Relaxed structures: InGaSe2Te

Biaxial strain was applied to InGaSe2Te in the (001) plane. Positive strain is tensile. Indices refer to the conventional cell of the ordered crystal (Cm). On the hexagonal axes of the simpler crystal in which Ga and In aren't told apart, (001) is of the type {0001}. The atoms and the rest of the lattice relaxed, so that the only stress is the imposed one.

InGaSe2Te (Cm), relaxed in r2SCAN+D3(BJ) (our DFT code):
{"group": "Cm", "cell": {"a": 6.974, "b": 4.029, "c": 19.971, "beta": 96.67}, "sites": [["Ga", "2a", 0.1313, 0.5, 0.3885], ["Ga", "2a", 0.3662, 0.5, 0.103], ["In", "2a", 0.1323, 0, 0.9013], ["In", "2a", 0.3719, 0, 0.6126], ["Se", "2a", 0.0497, 0.5, 0.1538], ["Se", "2a", 0.0604, 0, 0.6786], ["Se", "2a", 0.327, 0.5, 0.9857], ["Se", "2a", 0.4437, 0, 0.8352], ["Te", "2a", 0.1739, 0.5, 0.5161], ["Te", "2a", 0.4437, 0.5, 0.3252]]}

InGaSe2Te (Cm), relaxed in rVV10 (our DFT code):
{"group": "Cm", "cell": {"a": 7.128, "b": 4.121, "c": 20.004, "beta": 96.99}, "sites": [["Ga", "2a", 0.1322, 0, 0.8952], ["Ga", "2a", 0.3652, 0, 0.6136], ["In", "2a", 0.1313, 0.5, 0.3853], ["In", "2a", 0.3692, 0.5, 0.1006], ["Se", "2a", 0.0589, 0.5, 0.1685], ["Se", "2a", 0.1736, 0, 0.0153], ["Se", "2a", 0.4413, 0.5, 0.3174], ["Se", "2a", 0.4476, 0, 0.8425], ["Te", "2a", 0.0539, 0, 0.6784], ["Te", "2a", 0.3268, 0, 0.4831]]}

InGaSe2Te (Cm), relaxed in optPBE-vdW (VASP):
{"group": "Cm", "cell": {"a": 7.122, "b": 4.113, "c": 20.379, "beta": 96.67}, "sites": [["Ga", "2a", 0.1318, 0.5, 0.3888], ["Ga", "2a", 0.365, 0.5, 0.1026], ["In", "2a", 0.132, 0, 0.9013], ["In", "2a", 0.3728, 0, 0.6125], ["Se", "2a", 0.0488, 0.5, 0.1543], ["Se", "2a", 0.0613, 0, 0.6787], ["Se", "2a", 0.3262, 0.5, 0.985], ["Se", "2a", 0.4433, 0, 0.835], ["Te", "2a", 0.1746, 0.5, 0.5167], ["Te", "2a", 0.4441, 0.5, 0.3252]]}

InGaSe2Te (Cm), relaxed in LDA (SIESTA):
{"group": "Cm", "cell": {"a": 6.953, "b": 4.018, "c": 19.451, "beta": 96.88}, "sites": [["Ga", "2a", 0.1332, 0.5, 0.3867], ["Ga", "2a", 0.3661, 0.5, 0.1048], ["In", "2a", 0.1296, 0, 0.8985], ["In", "2a", 0.3732, 0, 0.6153], ["Se", "2a", 0.0507, 0.5, 0.1585], ["Se", "2a", 0.0629, 0, 0.6843], ["Se", "2a", 0.3245, 0.5, 0.9832], ["Se", "2a", 0.44, 0, 0.8296], ["Te", "2a", 0.1753, 0.5, 0.5185], ["Te", "2a", 0.4445, 0.5, 0.3206]]}

InGaSe2Te (Cm), -0.75% biaxial strain in the (001) plane, relaxed in r2SCAN+D3(BJ) (our DFT code):
{"group": "Cm", "cell": {"a": 6.922, "b": 3.999, "c": 20.058, "beta": 96.62}, "sites": [["Ga", "2a", 0.1331, 0, 0.8971], ["Ga", "2a", 0.368, 0, 0.6112], ["In", "2a", 0.1296, 0.5, 0.3878], ["In", "2a", 0.3673, 0.5, 0.0984], ["Se", "2a", 0.0561, 0.5, 0.165], ["Se", "2a", 0.1725, 0, 0.0139], ["Se", "2a", 0.4409, 0.5, 0.3214], ["Se", "2a", 0.4495, 0, 0.846], ["Te", "2a", 0.0559, 0, 0.6749], ["Te", "2a", 0.327, 0, 0.4843]]}

InGaSe2Te (Cm), -0.75% biaxial strain in the (001) plane, relaxed in rVV10 (our DFT code):
{"group": "Cm", "cell": {"a": 7.074, "b": 4.09, "c": 20.101, "beta": 96.94}, "sites": [["Ga", "2a", 0.1353, 0.5, 0.3868], ["Ga", "2a", 0.368, 0.5, 0.1045], ["In", "2a", 0.131, 0, 0.8997], ["In", "2a", 0.3679, 0, 0.6143], ["Se", "2a", 0.0527, 0.5, 0.1575], ["Se", "2a", 0.0581, 0, 0.6825], ["Se", "2a", 0.3267, 0.5, 0.9851], ["Se", "2a", 0.4411, 0, 0.8315], ["Te", "2a", 0.1728, 0.5, 0.5165], ["Te", "2a", 0.4464, 0.5, 0.3216]]}

InGaSe2Te (Cm), -0.75% biaxial strain in the (001) plane, relaxed in optPBE-vdW (VASP):
{"group": "Cm", "cell": {"a": 7.066, "b": 4.084, "c": 20.473, "beta": 96.61}, "sites": [["Ga", "2a", 0.1344, 0, 0.8975], ["Ga", "2a", 0.3675, 0, 0.6109], ["In", "2a", 0.1286, 0.5, 0.388], ["In", "2a", 0.3678, 0.5, 0.0984], ["Se", "2a", 0.0566, 0.5, 0.165], ["Se", "2a", 0.1734, 0, 0.0145], ["Se", "2a", 0.4399, 0.5, 0.3215], ["Se", "2a", 0.4505, 0, 0.8456], ["Te", "2a", 0.0554, 0, 0.6749], ["Te", "2a", 0.3259, 0, 0.4838]]}

InGaSe2Te (Cm), -1.5% biaxial strain in the (001) plane, relaxed in r2SCAN+D3(BJ) (our DFT code):
{"group": "Cm", "cell": {"a": 6.869, "b": 3.969, "c": 20.145, "beta": 96.53}, "sites": [["Ga", "2a", 0.1323, 0.5, 0.3891], ["Ga", "2a", 0.3658, 0.5, 0.1026], ["In", "2a", 0.1322, 0, 0.9019], ["In", "2a", 0.3715, 0, 0.6119], ["Se", "2a", 0.0496, 0.5, 0.1542], ["Se", "2a", 0.0603, 0, 0.6786], ["Se", "2a", 0.3269, 0.5, 0.9865], ["Se", "2a", 0.4433, 0, 0.835], ["Te", "2a", 0.1737, 0.5, 0.5153], ["Te", "2a", 0.4444, 0.5, 0.325]]}

InGaSe2Te (Cm), -1.5% biaxial strain in the (001) plane, relaxed in rVV10 (our DFT code):
{"group": "Cm", "cell": {"a": 7.02, "b": 4.059, "c": 20.199, "beta": 96.88}, "sites": [["Ga", "2a", 0.1323, 0, 0.8958], ["Ga", "2a", 0.3636, 0, 0.6129], ["In", "2a", 0.1323, 0.5, 0.3859], ["In", "2a", 0.3695, 0.5, 0.1], ["Se", "2a", 0.0595, 0.5, 0.1686], ["Se", "2a", 0.1736, 0, 0.0145], ["Se", "2a", 0.442, 0.5, 0.3175], ["Se", "2a", 0.4474, 0, 0.8424], ["Te", "2a", 0.0528, 0, 0.6785], ["Te", "2a", 0.3269, 0, 0.4839]]}

InGaSe2Te (Cm), -1.5% biaxial strain in the (001) plane, relaxed in optPBE-vdW (VASP):
{"group": "Cm", "cell": {"a": 7.012, "b": 4.053, "c": 20.562, "beta": 96.52}, "sites": [["Ga", "2a", 0.1348, 0, 0.8977], ["Ga", "2a", 0.3669, 0, 0.6107], ["In", "2a", 0.1282, 0.5, 0.3883], ["In", "2a", 0.3684, 0.5, 0.0981], ["Se", "2a", 0.0571, 0.5, 0.165], ["Se", "2a", 0.1739, 0, 0.0141], ["Se", "2a", 0.4394, 0.5, 0.3215], ["Se", "2a", 0.4508, 0, 0.8454], ["Te", "2a", 0.0549, 0, 0.675], ["Te", "2a", 0.3255, 0, 0.4842]]}

InGaSe2Te (Cm), -2.25% biaxial strain in the (001) plane, relaxed in r2SCAN+D3(BJ) (our DFT code):
{"group": "Cm", "cell": {"a": 6.817, "b": 3.939, "c": 20.235, "beta": 96.46}, "sites": [["Ga", "2a", 0.1338, 0.5, 0.3895], ["Ga", "2a", 0.3663, 0.5, 0.1025], ["In", "2a", 0.1319, 0, 0.9021], ["In", "2a", 0.37, 0, 0.6115], ["Se", "2a", 0.0503, 0.5, 0.1545], ["Se", "2a", 0.0591, 0, 0.6786], ["Se", "2a", 0.3269, 0.5, 0.9869], ["Se", "2a", 0.4429, 0, 0.8347], ["Te", "2a", 0.1732, 0.5, 0.5149], ["Te", "2a", 0.4456, 0.5, 0.3248]]}

InGaSe2Te (Cm), -2.25% biaxial strain in the (001) plane, relaxed in rVV10 (our DFT code):
{"group": "Cm", "cell": {"a": 6.967, "b": 4.028, "c": 20.286, "beta": 96.64}, "sites": [["Ga", "2a", 0.1313, 0, 0.8959], ["Ga", "2a", 0.3663, 0, 0.6131], ["In", "2a", 0.1306, 0.5, 0.3858], ["In", "2a", 0.3693, 0.5, 0.0995], ["Se", "2a", 0.0587, 0.5, 0.1686], ["Se", "2a", 0.1742, 0, 0.014], ["Se", "2a", 0.4412, 0.5, 0.3171], ["Se", "2a", 0.4471, 0, 0.8423], ["Te", "2a", 0.0551, 0, 0.6791], ["Te", "2a", 0.3262, 0, 0.4845]]}

InGaSe2Te (Cm), -2.25% biaxial strain in the (001) plane, relaxed in optPBE-vdW (VASP):
{"group": "Cm", "cell": {"a": 6.959, "b": 4.022, "c": 20.657, "beta": 96.45}, "sites": [["Ga", "2a", 0.1344, 0.5, 0.3897], ["Ga", "2a", 0.3656, 0.5, 0.1021], ["In", "2a", 0.1312, 0, 0.9022], ["In", "2a", 0.3707, 0, 0.6113], ["Se", "2a", 0.0497, 0.5, 0.1548], ["Se", "2a", 0.0596, 0, 0.6783], ["Se", "2a", 0.326, 0.5, 0.9864], ["Se", "2a", 0.4423, 0, 0.8349], ["Te", "2a", 0.1742, 0.5, 0.5154], ["Te", "2a", 0.4462, 0.5, 0.3249]]}

InGaSe2Te (Cm), -2.25% biaxial strain in the (001) plane, relaxed in LDA (SIESTA):
{"group": "Cm", "cell": {"a": 6.797, "b": 3.927, "c": 19.752, "beta": 96.47}, "sites": [["Ga", "2a", 0.132, 0, 0.8958], ["Ga", "2a", 0.3696, 0, 0.6127], ["In", "2a", 0.1268, 0.5, 0.3855], ["In", "2a", 0.3695, 0.5, 0.1003], ["Se", "2a", 0.0587, 0.5, 0.1703], ["Se", "2a", 0.1753, 0, 0.0154], ["Se", "2a", 0.4377, 0.5, 0.3158], ["Se", "2a", 0.4477, 0, 0.841], ["Te", "2a", 0.0582, 0, 0.6799], ["Te", "2a", 0.3244, 0, 0.4832]]}

InGaSe2Te (Cm), -2.25% biaxial strain in the (001) plane, other dimensions held, relaxed in r2SCAN+D3(BJ) (our DFT code):
{"group": "Cm", "cell": {"a": 6.817, "b": 3.939, "c": 19.966, "beta": 96.56}, "sites": [["Ga", "2a", 0.1335, 0.5, 0.3881], ["Ga", "2a", 0.367, 0.5, 0.1038], ["In", "2a", 0.1316, 0, 0.9012], ["In", "2a", 0.3701, 0, 0.6125], ["Se", "2a", 0.0512, 0.5, 0.1562], ["Se", "2a", 0.0595, 0, 0.6803], ["Se", "2a", 0.3269, 0.5, 0.9868], ["Se", "2a", 0.4423, 0, 0.8332], ["Te", "2a", 0.173, 0.5, 0.515], ["Te", "2a", 0.445, 0.5, 0.3228]]}

InGaSe2Te (Cm), -2.25% biaxial strain in the (001) plane, other dimensions held, relaxed in rVV10 (our DFT code):
{"group": "Cm", "cell": {"a": 6.967, "b": 4.028, "c": 19.991, "beta": 96.81}, "sites": [["Ga", "2a", 0.1342, 0.5, 0.3856], ["Ga", "2a", 0.3689, 0.5, 0.1053], ["In", "2a", 0.1299, 0, 0.8996], ["In", "2a", 0.3697, 0, 0.6151], ["Se", "2a", 0.0535, 0.5, 0.1595], ["Se", "2a", 0.0596, 0, 0.6845], ["Se", "2a", 0.3253, 0.5, 0.9857], ["Se", "2a", 0.44, 0, 0.8298], ["Te", "2a", 0.1738, 0.5, 0.5157], ["Te", "2a", 0.4451, 0.5, 0.3192]]}

InGaSe2Te (Cm), -2.25% biaxial strain in the (001) plane, other dimensions held, relaxed in optPBE-vdW (VASP):
{"group": "Cm", "cell": {"a": 6.959, "b": 4.022, "c": 20.369, "beta": 96.53}, "sites": [["Ga", "2a", 0.1341, 0.5, 0.3883], ["Ga", "2a", 0.3663, 0.5, 0.1034], ["In", "2a", 0.1306, 0, 0.9012], ["In", "2a", 0.3711, 0, 0.6124], ["Se", "2a", 0.0505, 0.5, 0.1565], ["Se", "2a", 0.0602, 0, 0.6803], ["Se", "2a", 0.3258, 0.5, 0.9861], ["Se", "2a", 0.4415, 0, 0.8332], ["Te", "2a", 0.1744, 0.5, 0.5156], ["Te", "2a", 0.4457, 0.5, 0.3229]]}
